Relaxed structures: InGaSSe

In InGaSSe, every In atom was replaced by Li, Na or Tl. Each began in the structure of InGaSSe, and the atoms and the lattice relaxed within its symmetry.

LiGaSSe (P3m1), unstable to distortion according to a learned potential, relaxed in PBE+D3(BJ) (GPAW):
{"group": "P3m1", "cell": {"a": 3.825, "c": 12.727}, "sites": [["Ga", "1c", "2/3", "1/3", 0.0805], ["Ga", "1c", "2/3", "1/3", 0.8865], ["Li", "1b", "1/3", "2/3", 0.4558], ["Li", "1b", "1/3", "2/3", 0.6499], ["S", "1a", 0, 0, 0.8034], ["S", "1c", "2/3", "1/3", 0.5666], ["Se", "1a", 0, 0, 0.1715], ["Se", "1c", "2/3", "1/3", 0.3859]]}

TlGaSSe (P3m1), relaxed in PBE+D3(BJ) (GPAW):
{"group": "P3m1", "cell": {"a": 3.871, "c": 15.972}, "sites": [["Ga", "1c", "2/3", "1/3", 0.0691], ["Ga", "1c", "2/3", "1/3", 0.915], ["S", "1a", 0, 0, 0.8553], ["S", "1c", "2/3", "1/3", 0.6773], ["Se", "1a", 0, 0, 0.1405], ["Se", "1c", "2/3", "1/3", 0.3271], ["Tl", "1b", "1/3", "2/3", 0.4193], ["Tl", "1b", "1/3", "2/3", 0.5964]]}

NaGaSSe (P3m1), held on the lattice of InGaSSe, relaxed in PBE+D3(BJ) (GPAW):
{"group": "P3m1", "cell": {"a": 3.817, "c": 16.004}, "sites": [["Ga", "1c", "2/3", "1/3", 0.066], ["Ga", "1c", "2/3", "1/3", 0.9114], ["Na", "1b", "1/3", "2/3", 0.4145], ["Na", "1b", "1/3", "2/3", 0.6117], ["S", "1a", 0, 0, 0.8531], ["S", "1c", "2/3", "1/3", 0.6914], ["Se", "1a", 0, 0, 0.1375], ["Se", "1c", "2/3", "1/3", 0.3142]]}
